Relaxed structures: Ge5Si6C5

Hydrostatic pressure was applied to Ge5Si6C5. The atoms and the lattice relaxed at each pressure.

Ge5Si6C5 (Cm), at 4 GPa, relaxed in LDA:
{"group": "Cm", "cell": {"a": 14.839, "b": 3.311, "c": 11.253, "beta": 127.71}, "sites": [["C", "2a", 0.039, 0.5, 0.3444], ["C", "2a", 0.0479, 0, 0.8403], ["C", "2a", 0.1427, 0, 0.2094], ["C", "2a", 0.1631, 0.5, 0.7196], ["C", "2a", 0.2319, 0, 0.751], ["Ge", "2a", 0.0115, 0, 0.9862], ["Ge", "2a", 0.0245, 0.5, 0.507], ["Ge", "2a", 0.1213, 0, 0.3661], ["Ge", "2a", 0.2769, 0.5, 0.091], ["Ge", "2a", 0.3961, 0.5, 0.4662], ["Si", "2a", 0.1183, 0.5, 0.8451], ["Si", "2a", 0.2176, 0.5, 0.2357], ["Si", "2a", 0.2782, 0, 0.6277], ["Si", "2a", 0.3825, 0, 0.9367], ["Si", "2a", 0.3967, 0.5, 0.6695], ["Si", "2a", 0.4019, 0, 0.1541]]}

Ge5Si6C5 (Cm), at 8 GPa, relaxed in LDA:
{"group": "Cm", "cell": {"a": 14.725, "b": 3.271, "c": 11.172, "beta": 127.63}, "sites": [["C", "2a", 0.0398, 0.5, 0.3454], ["C", "2a", 0.0485, 0, 0.8409], ["C", "2a", 0.142, 0, 0.2086], ["C", "2a", 0.1629, 0.5, 0.7194], ["C", "2a", 0.2308, 0, 0.7505], ["Ge", "2a", 0.0115, 0, 0.9859], ["Ge", "2a", 0.0243, 0.5, 0.507], ["Ge", "2a", 0.1224, 0, 0.367], ["Ge", "2a", 0.2772, 0.5, 0.0909], ["Ge", "2a", 0.3947, 0.5, 0.4653], ["Si", "2a", 0.1185, 0.5, 0.8453], ["Si", "2a", 0.217, 0.5, 0.2348], ["Si", "2a", 0.2781, 0, 0.6279], ["Si", "2a", 0.3816, 0, 0.9359], ["Si", "2a", 0.3974, 0.5, 0.6703], ["Si", "2a", 0.4033, 0, 0.1548]]}

Ge5Si6C5 (Cm), at 12 GPa, relaxed in LDA:
{"group": "Cm", "cell": {"a": 15.05, "b": 2.885, "c": 11.861, "beta": 128.39}, "sites": [["C", "2a", 0.2636, 0.5, 0.2272], ["C", "2a", 0.3277, 0, 0.254], ["C", "2a", 0.361, 0.5, 0.7995], ["C", "2a", 0.4663, 0, 0.6675], ["C", "2a", 0.4683, 0.5, 0.1747], ["Ge", "2a", 0.1006, 0, 0.5281], ["Ge", "2a", 0.2374, 0, 0.915], ["Ge", "2a", 0.3714, 0.5, 0.6429], ["Ge", "2a", 0.444, 0, 0.4844], ["Ge", "2a", 0.4744, 0.5, 0.0126], ["Si", "2a", 0.0916, 0.5, 0.8476], ["Si", "2a", 0.1131, 0, 0.3442], ["Si", "2a", 0.1168, 0.5, 0.0566], ["Si", "2a", 0.2534, 0.5, 0.3831], ["Si", "2a", 0.2724, 0, 0.7543], ["Si", "2a", 0.388, 0, 0.1583]]}
